Relaxed structures: InGaAsSb

In InGaAsSb, every As atom was replaced by N or P. Each began in the structure of InGaAsSb, and the atoms and the lattice relaxed within its symmetry.

InGaAsSb (Pmn21), relaxed in PBEsol (VASP):
{"group": "Pmn2_1", "cell": {"a": 4.293, "b": 8.684, "c": 6.051}, "sites": [["As", "2a", 0, 0.6031, 0.2657], ["Ga", "2a", 0, 0.3947, 0.9873], ["In", "2a", 0, 0.8529, 0.0182], ["Sb", "2a", 0, 0.141, 0.2288]]}

InGaPSb (Pmn21), relaxed in PBEsol (VASP):
{"group": "Pmn2_1", "cell": {"a": 4.192, "b": 8.555, "c": 5.913}, "sites": [["Ga", "2a", 0, 0.4011, 0.9802], ["In", "2a", 0, 0.8456, 0.0285], ["P", "2a", 0, 0.5974, 0.2654], ["Sb", "2a", 0, 0.1433, 0.2259]]}

InGaPSb (Pmn21), held on the lattice of InGaAsSb, relaxed in PBEsol (VASP):
{"group": "Pmn2_1", "cell": {"a": 4.294, "b": 8.698, "c": 6.043}, "sites": [["Ga", "2a", 0, 0.4011, 0.9822], ["In", "2a", 0, 0.8465, 0.0253], ["P", "2a", 0, 0.5992, 0.2639], ["Sb", "2a", 0, 0.1432, 0.2286]]}
